Relaxed structures: InN

In InN, every In atom was replaced by Al, Ti or Y. Each began in the structure of InN, and the atoms and the lattice relaxed within its symmetry.

YN (Fm-3m), held on the lattice of InN, relaxed in PBE (Quantum ESPRESSO):
{"group": "Fm-3m", "cell": {"a": 4.699}, "sites": [["N", "4b", 0, 0, 0.5], ["Y", "4a", 0, 0, 0]]}
